Crystal record: Pd8CdGa3 (P1)

Pd8CdGa3 was derived from Pd2In (C2/m) by replacing In by Cd, then replacing 75% of the Cd by Ga in an ordered pattern.

Method
Structure relaxed by r2SCAN in our DFT code. Relaxed separately: the hybrid HSE06 (our DFT code), PBEsol (our DFT code) and the machine-learned potential PET-OMat-S.

Computing times, on virtual CPUs of a shared AMD EPYC server
Method | k-points | One run
r2SCAN (our DFT code) | 7×6×5 | 2.7 min on 2 CPUs
r2SCAN (VASP) | 7×6×5 | not given
PBEsol (our DFT code) | 7×6×5 | 3 min on 1 CPU
r2SCAN+D3(BJ) (our DFT code) | 7×6×5 | 85 s on 2 CPUs
HSE06 (our DFT code) | 7×6×5 | 2.6 min on 8 CPUs
PET-OMat-S | n/a | under 1 s on 1 CPU
One run is the wall time to compute the 12-atom cell from scratch, at fixed geometry with those k-points, plus any analysis of its bands, orbitals and charges, which differs between methods.

HSE06 tends to make a metal's bands too wide and its moments too large, so a GGA is often nearer to measurement. The density of states is a broadened average over interpolated bands, and can be 20% or more from the value at the Fermi level itself.

Structure
The crystal is triclinic (P1). Its primitive cell in extended XYZ format, in Å:
12
Lattice="-4.1978 -1.9823 -0.1858 -3.1619 1.9472 -5.6167 1.025 -3.9762 -5.4686" pbc="T T T"
Pd -7.285 -0.042 -5.828
Pd -3.203 -2.006 -5.623
Pd -2.783 -1.923 -8.352
Pd -3.832 -2.098 -2.922
Pd -4.864 0.102 -4.572
Pd -0.628 -2.096 -4.607
Pd -1.443 -3.957 -6.625
Pd -5.6 -2.053 -6.955
Ga -3.993 -4.006 -7.316
Ga -4.07 -0.03 -7.1
Ga -2.3 -3.936 -3.992
Cd -2.198 -0.052 -3.901

Stability
At 0 K, PET-OMat-S finds no imaginary vibration in a supercell of 24 atoms.

Properties
Formation energy (eV/atom): r2SCAN gives −0.538, HSE06 gives −0.698, PBEsol gives −0.537, PET-OMat-S gives −0.513
Volume per atom (Å³): r2SCAN gives 15.18, HSE06 gives 15.23, PBEsol gives 14.80, PET-OMat-S gives 15.63
Bulk modulus (GPa): PET-OMat-S gives 128
Density of states within 0.4 eV of E_F (states/eV per atom): r2SCAN gives 0.29, HSE06 gives 0.23, PBEsol gives 0.32

It has no band gap in r2SCAN. It has none in HSE06 either.